Relaxed structures: Hg4ZnTe5

Films of Hg4ZnTe5 with (100) faces were cut to different thicknesses. Each has the bulk's composition, and bare surfaces. Indices refer to the conventional cell of the ordered crystal (Imm2). On the cubic axes of the simpler crystal in which Zn and Hg aren't told apart, (100) is of the type {110}. The in-plane lattice was held at the bulk's, and all atoms relaxed.

The (100) surface of Hg4ZnTe5 (Imm2), 4.5 Å film, relaxed in LDA (GPAW):
20
Lattice="6.3283 0 0 0 22.3977 0 0 0 15.2407" pbc="T T F"
Te 4.484 4.532 6.172
Te 4.484 17.866 6.172
Te 4.69 0 6.256
Te 4.474 9.097 6.327
Te 4.474 13.301 6.327
Hg 3.41 2.235 7.205
Hg 3.41 20.163 7.205
Hg 3.354 6.778 7.28
Zn 3.418 11.199 7.325
Hg 3.354 15.62 7.28
Zn 0.254 0 7.915
Hg 0.19 4.421 7.961
Hg 0.246 8.964 8.036
Hg 0.246 13.434 8.036
Hg 0.19 17.976 7.961
Te 1.309 2.102 8.914
Te 1.309 20.295 8.914
Te 1.525 11.199 8.985
Te 1.32 6.667 9.069
Te 1.32 15.731 9.069

The (100) surface of Hg4ZnTe5 (Imm2), 6.7 Å film, relaxed in LDA (GPAW):
30
Lattice="6.3283 0 0 0 22.3977 0 0 0 17.4815" pbc="T T F"
Te 4.721 4.527 6.258
Te 4.694 9.126 6.3
Te 4.694 13.271 6.3
Te 4.721 17.871 6.258
Te 4.903 0 6.453
Hg 3.449 2.24 7.03
Hg 3.416 6.815 6.985
Hg 3.416 15.583 6.985
Hg 3.449 20.158 7.03
Zn 3.444 11.199 7.064
Zn 6.123 0 8.741
Te 1.297 2.157 8.741
Hg 5.956 4.447 8.741
Te 1.309 6.726 8.741
Hg 6.027 9.032 8.741
Te 1.531 11.199 8.741
Hg 6.027 13.366 8.741
Te 1.309 15.672 8.741
Hg 5.956 17.951 8.741
Te 1.297 20.241 8.741
Zn 3.444 11.199 10.418
Hg 3.449 2.24 10.452
Hg 3.416 6.815 10.497
Hg 3.416 15.583 10.497
Hg 3.449 20.158 10.452
Te 4.903 0 11.028
Te 4.721 4.527 11.224
Te 4.694 9.126 11.181
Te 4.694 13.271 11.181
Te 4.721 17.871 11.224

The (100) surface of Hg4ZnTe5 (Imm2), 9.0 Å film, relaxed in LDA (GPAW):
40
Lattice="6.3283 0 0 0 22.3977 0 0 0 19.7222" pbc="T T F"
Te 4.661 4.534 6.156
Te 4.661 17.864 6.156
Te 4.651 9.134 6.316
Te 4.651 13.263 6.316
Te 4.907 0 6.367
Hg 3.5 2.236 7.074
Hg 3.458 6.803 7.107
Hg 3.458 15.595 7.107
Hg 3.5 20.162 7.074
Zn 3.481 11.199 7.236
Hg 6.176 4.431 8.446
Hg 6.176 17.967 8.446
Zn 6.221 0 8.566
Hg 6.202 9.006 8.587
Hg 6.202 13.392 8.587
Te 1.389 2.128 8.797
Te 1.389 20.269 8.797
Te 1.41 6.706 8.9
Te 1.604 11.199 8.946
Te 1.41 15.692 8.9
Te 4.768 0 10.776
Te 4.574 4.493 10.823
Te 4.574 17.905 10.823
Te 4.553 9.07 10.926
Te 4.553 13.327 10.926
Hg 3.038 2.193 11.136
Hg 3.038 20.205 11.136
Zn 3.057 11.199 11.156
Hg 3.012 6.768 11.276
Hg 3.012 15.63 11.276
Zn 0.316 0 12.487
Hg 0.294 4.396 12.615
Hg 0.336 8.963 12.648
Hg 0.336 13.435 12.648
Hg 0.294 18.001 12.615
Te 1.487 2.064 13.407
Te 1.743 11.199 13.355
Te 1.487 20.333 13.407
Te 1.496 6.665 13.566
Te 1.496 15.733 13.566
